Relaxed structures: YLuTa2O8

A uniaxial stress strained YLuTa2O8 along [100]. Positive strain is tensile. Indices refer to the conventional cell of the ordered crystal (P2). The atoms and the rest of the lattice relaxed, so that the only stress is the imposed one.

YLuTa2O8 (P2), -3% uniaxial strain along [100], relaxed in PBE (VASP):
{"group": "P2", "cell": {"a": 4.948, "b": 5.813, "c": 5.321, "beta": 93.72}, "sites": [["Lu", "1b", 0, 0.8049, 0.5], ["O", "2e", 0.2425, 0.1099, 0.3594], ["O", "2e", 0.2427, 0.8854, 0.8504], ["O", "2e", 0.2768, 0.5936, 0.2904], ["O", "2e", 0.2871, 0.4081, 0.7907], ["Ta", "1c", 0.5, 0.6772, 0], ["Ta", "1d", 0.5, 0.3234, 0.5], ["Y", "1a", 0, 0.2005, 0]]}

YLuTa2O8 (P2), +3% uniaxial strain along [100], relaxed in PBE (VASP) (doubtful):
{"group": "P2", "cell": {"a": 5.253, "b": 5.475, "c": 5.254, "beta": 96.61}, "sites": [["Lu", "1b", 0, 0.7737, 0.5], ["O", "2e", 0.2462, 0.9096, 0.8459], ["O", "2e", 0.2464, 0.0854, 0.3532], ["O", "2e", 0.2706, 0.5721, 0.2565], ["O", "2e", 0.2773, 0.43, 0.7557], ["Ta", "1c", 0.5, 0.6934, 0], ["Ta", "1d", 0.5, 0.3063, 0.5], ["Y", "1a", 0, 0.2323, 0]]}

YLuTa2O8 (P2), +3% uniaxial strain along [100], other dimensions held, relaxed in PBE (VASP):
{"group": "P2", "cell": {"a": 5.253, "b": 5.578, "c": 5.285, "beta": 95.84}, "sites": [["Lu", "1b", 0, 0.7854, 0.5], ["O", "2e", 0.244, 0.0964, 0.3564], ["O", "2e", 0.2444, 0.8986, 0.8485], ["O", "2e", 0.276, 0.5821, 0.2714], ["O", "2e", 0.2862, 0.4184, 0.7721], ["Ta", "1c", 0.5, 0.6875, 0], ["Ta", "1d", 0.5, 0.312, 0.5], ["Y", "1a", 0, 0.224, 0]]}
